Relaxed structures: NdO

In NdO, every Nd atom was replaced by Ti or La. Each began in the structure of NdO, and the atoms and the lattice relaxed within its symmetry.

NdO (Fm-3m), spin-polarized, relaxed in PBE (VASP):
{"group": "Fm-3m", "cell": {"a": 5.035}, "sites": [["Nd", "4a", 0, 0, 0], ["O", "4b", 0, 0, 0.5]]}

TiO (Fm-3m), unstable to distortion according to a learned potential, relaxed in PBE (VASP):
{"group": "Fm-3m", "cell": {"a": 4.285}, "sites": [["O", "4b", 0, 0, 0.5], ["Ti", "4a", 0, 0, 0]]}

LaO (Fm-3m), relaxed in PBE (VASP):
{"group": "Fm-3m", "cell": {"a": 5.159}, "sites": [["La", "4a", 0, 0, 0], ["O", "4b", 0, 0, 0.5]]}

LaO (Fm-3m), held on the lattice of NdO, relaxed in PBE (VASP):
{"group": "Fm-3m", "cell": {"a": 5.035}, "sites": [["La", "4a", 0, 0, 0], ["O", "4b", 0, 0, 0.5]]}
